Relaxed structures: SrLa2InN

In SrLa2InN, every Sr atom was replaced by Mg, Ca or Ba. Each began in the structure of SrLa2InN, and the atoms and the lattice relaxed within its symmetry.

SrLa2InN (P4/mmm), relaxed in r2SCAN+SOC (our DFT code):
{"group": "P4/mmm", "cell": {"a": 5.136, "c": 5.253}, "sites": [["In", "1c", 0.5, 0.5, 0], ["La", "2e", 0, 0.5, 0.5], ["N", "1b", 0, 0, 0.5], ["Sr", "1a", 0, 0, 0]]}

SrLa2InN (P4/mmm), relaxed in MS-B86bl (VASP):
{"group": "P4/mmm", "cell": {"a": 5.13, "c": 5.294}, "sites": [["In", "1c", 0.5, 0.5, 0], ["La", "2e", 0, 0.5, 0.5], ["N", "1b", 0, 0, 0.5], ["Sr", "1a", 0, 0, 0]]}

SrLa2InN (P4/mmm), relaxed in HSE06 (our DFT code):
{"group": "P4/mmm", "cell": {"a": 5.138, "c": 5.241}, "sites": [["In", "1c", 0.5, 0.5, 0], ["La", "2e", 0, 0.5, 0.5], ["N", "1b", 0, 0, 0.5], ["Sr", "1a", 0, 0, 0]]}

MgLa2InN (P4/mmm), relaxed in r2SCAN+SOC (our DFT code):
{"group": "P4/mmm", "cell": {"a": 5.166, "c": 4.501}, "sites": [["In", "1c", 0.5, 0.5, 0], ["La", "2e", 0, 0.5, 0.5], ["Mg", "1a", 0, 0, 0], ["N", "1b", 0, 0, 0.5]]}

MgLa2InN (P4/mmm), relaxed in MS-B86bl (VASP):
{"group": "P4/mmm", "cell": {"a": 5.148, "c": 4.532}, "sites": [["In", "1c", 0.5, 0.5, 0], ["La", "2e", 0, 0.5, 0.5], ["Mg", "1a", 0, 0, 0], ["N", "1b", 0, 0, 0.5]]}

CaLa2InN (P4/mmm), relaxed in PBEsol (our DFT code):
{"group": "P4/mmm", "cell": {"a": 5.065, "c": 4.903}, "sites": [["Ca", "1a", 0, 0, 0], ["In", "1c", 0.5, 0.5, 0], ["La", "2e", 0, 0.5, 0.5], ["N", "1b", 0, 0, 0.5]]}

CaLa2InN (P4/mmm), relaxed in r2SCAN+SOC (our DFT code):
{"group": "P4/mmm", "cell": {"a": 5.131, "c": 4.964}, "sites": [["Ca", "1a", 0, 0, 0], ["In", "1c", 0.5, 0.5, 0], ["La", "2e", 0, 0.5, 0.5], ["N", "1b", 0, 0, 0.5]]}

CaLa2InN (P4/mmm), relaxed in MS-B86bl (VASP):
{"group": "P4/mmm", "cell": {"a": 5.124, "c": 5.012}, "sites": [["Ca", "1a", 0, 0, 0], ["In", "1c", 0.5, 0.5, 0], ["La", "2e", 0, 0.5, 0.5], ["N", "1b", 0, 0, 0.5]]}

CaLa2InN (P4/mmm), relaxed in HSE06 (our DFT code):
{"group": "P4/mmm", "cell": {"a": 5.13, "c": 4.967}, "sites": [["Ca", "1a", 0, 0, 0], ["In", "1c", 0.5, 0.5, 0], ["La", "2e", 0, 0.5, 0.5], ["N", "1b", 0, 0, 0.5]]}

BaLa2InN (P4/mmm), unstable to distortion according to a learned potential, relaxed in PBEsol (our DFT code):
{"group": "P4/mmm", "cell": {"a": 5.073, "c": 5.446}, "sites": [["Ba", "1a", 0, 0, 0], ["In", "1c", 0.5, 0.5, 0], ["La", "2e", 0, 0.5, 0.5], ["N", "1b", 0, 0, 0.5]]}

BaLa2InN (P4/mmm), unstable to distortion according to a learned potential, relaxed in r2SCAN+SOC (our DFT code):
{"group": "P4/mmm", "cell": {"a": 5.158, "c": 5.519}, "sites": [["Ba", "1a", 0, 0, 0], ["In", "1c", 0.5, 0.5, 0], ["La", "2e", 0, 0.5, 0.5], ["N", "1b", 0, 0, 0.5]]}

BaLa2InN (P4/mmm), unstable to distortion according to a learned potential, relaxed in MS-B86bl (VASP):
{"group": "P4/mmm", "cell": {"a": 5.147, "c": 5.533}, "sites": [["Ba", "1a", 0, 0, 0], ["In", "1c", 0.5, 0.5, 0], ["La", "2e", 0, 0.5, 0.5], ["N", "1b", 0, 0, 0.5]]}

BaLa2InN (P4/mmm), unstable to distortion according to a learned potential, relaxed in HSE06 (our DFT code):
{"group": "P4/mmm", "cell": {"a": 5.165, "c": 5.497}, "sites": [["Ba", "1a", 0, 0, 0], ["In", "1c", 0.5, 0.5, 0], ["La", "2e", 0, 0.5, 0.5], ["N", "1b", 0, 0, 0.5]]}

CaLa2InN (P4/mmm), held on the lattice of SrLa2InN, relaxed in r2SCAN (our DFT code):
{"group": "P4/mmm", "cell": {"a": 5.137, "c": 5.253}, "sites": [["Ca", "1a", 0, 0, 0], ["In", "1c", 0.5, 0.5, 0], ["La", "2e", 0, 0.5, 0.5], ["N", "1b", 0, 0, 0.5]]}

CaLa2InN (P4/mmm), held on the lattice of SrLa2InN, relaxed in PBEsol (our DFT code):
{"group": "P4/mmm", "cell": {"a": 5.062, "c": 5.191}, "sites": [["Ca", "1a", 0, 0, 0], ["In", "1c", 0.5, 0.5, 0], ["La", "2e", 0, 0.5, 0.5], ["N", "1b", 0, 0, 0.5]]}

CaLa2InN (P4/mmm), held on the lattice of SrLa2InN, relaxed in r2SCAN+SOC (our DFT code):
{"group": "P4/mmm", "cell": {"a": 5.136, "c": 5.253}, "sites": [["Ca", "1a", 0, 0, 0], ["In", "1c", 0.5, 0.5, 0], ["La", "2e", 0, 0.5, 0.5], ["N", "1b", 0, 0, 0.5]]}

CaLa2InN (P4/mmm), held on the lattice of SrLa2InN, relaxed in MS-B86bl (VASP):
{"group": "P4/mmm", "cell": {"a": 5.13, "c": 5.294}, "sites": [["Ca", "1a", 0, 0, 0], ["In", "1c", 0.5, 0.5, 0], ["La", "2e", 0, 0.5, 0.5], ["N", "1b", 0, 0, 0.5]]}

CaLa2InN (P4/mmm), held on the lattice of SrLa2InN, relaxed in HSE06 (our DFT code):
{"group": "P4/mmm", "cell": {"a": 5.138, "c": 5.241}, "sites": [["Ca", "1a", 0, 0, 0], ["In", "1c", 0.5, 0.5, 0], ["La", "2e", 0, 0.5, 0.5], ["N", "1b", 0, 0, 0.5]]}
